Relaxed structures: TiVGeSi3

Films of TiVGeSi3 with (100) faces were cut to different thicknesses. Each has the bulk's composition, and bare surfaces. Indices refer to the conventional cell of the ordered crystal (C2). The in-plane lattice was held at the bulk's, and all atoms relaxed.

TiVGeSi3 (C2), relaxed in PBEsol (Quantum ESPRESSO):
{"group": "C2", "cell": {"a": 4.71, "b": 8.144, "c": 4.839, "beta": 119.12}, "sites": [["Ge", "2b", 0, 0.5859, 0.5], ["Si", "2a", 0, 0.1666, 0], ["Si", "2a", 0, 0.8379, 0], ["Si", "2b", 0, 0.9113, 0.5], ["Ti", "2b", 0, 0.2503, 0.5], ["V", "2a", 0, 0.498, 0]]}

The (100) surface of TiVGeSi3 (C2), 4.1 Å film, relaxed in PBEsol (Quantum ESPRESSO):
12
Lattice="4.8393 0 0 0 8.1444 0 0 0 15.0583" pbc="T T F"
Si 3.34 5.747 6.209
Si 0.607 4.455 6.324
Ge 1.327 7.615 6.363
Si 3.77 2.519 6.612
Ti 1.348 2.009 6.775
V 3.776 0.051 7.04
V 2.464 4.124 8.018
Ti 0.053 6.081 8.283
Si 2.47 6.591 8.446
Si 0.794 0.383 8.734
Ge 0.074 3.543 8.695
Si 2.9 1.675 8.849

The (100) surface of TiVGeSi3 (C2), 6.2 Å film, relaxed in PBEsol (Quantum ESPRESSO):
18
Lattice="4.8393 0 0 0 8.1444 0 0 0 17.1165" pbc="T T F"
Ge 1.236 7.492 6.323
Ti 1.247 1.958 6.469
Si 3.627 2.643 6.491
Si 1.176 4.584 6.457
Si 3.454 5.608 6.557
V 3.676 0.036 6.661
Si 0.127 0.692 8.558
Si 2.547 1.345 8.558
Ge 0.127 3.368 8.558
V 2.547 4.142 8.558
Ti 0.127 6.089 8.558
Si 2.547 6.912 8.558
V 1.418 0.036 10.455
Ti 3.846 1.958 10.648
Si 1.467 2.643 10.626
Si 1.64 5.608 10.56
Si 3.917 4.584 10.659
Ge 3.858 7.492 10.793

The (100) surface of TiVGeSi3 (C2), 8.2 Å film, relaxed in PBEsol (Quantum ESPRESSO):
24
Lattice="4.8393 0 0 0 8.1444 0 0 0 19.1748" pbc="T T F"
Si 1.126 4.564 6.376
Ge 1.271 7.543 6.366
Ti 1.283 1.96 6.545
Si 3.665 2.571 6.512
Si 3.361 5.623 6.465
V 3.708 0.026 6.752
Ti 0.105 6.103 8.411
Ge 0.106 3.374 8.518
V 2.539 4.116 8.478
Si 0.223 0.717 8.629
Si 2.613 1.336 8.624
Si 2.512 6.863 8.556
Si 3.724 4.789 10.546
Si 1.436 2.79 10.619
Si 1.335 5.408 10.551
V 1.409 0.044 10.697
Ge 3.841 7.446 10.657
Ti 3.842 2.03 10.764
V 0.24 4.099 12.422
Ti 2.664 6.032 12.629
Si 0.587 1.55 12.71
Si 0.282 6.643 12.663
Si 2.822 0.491 12.799
Ge 2.676 3.471 12.809
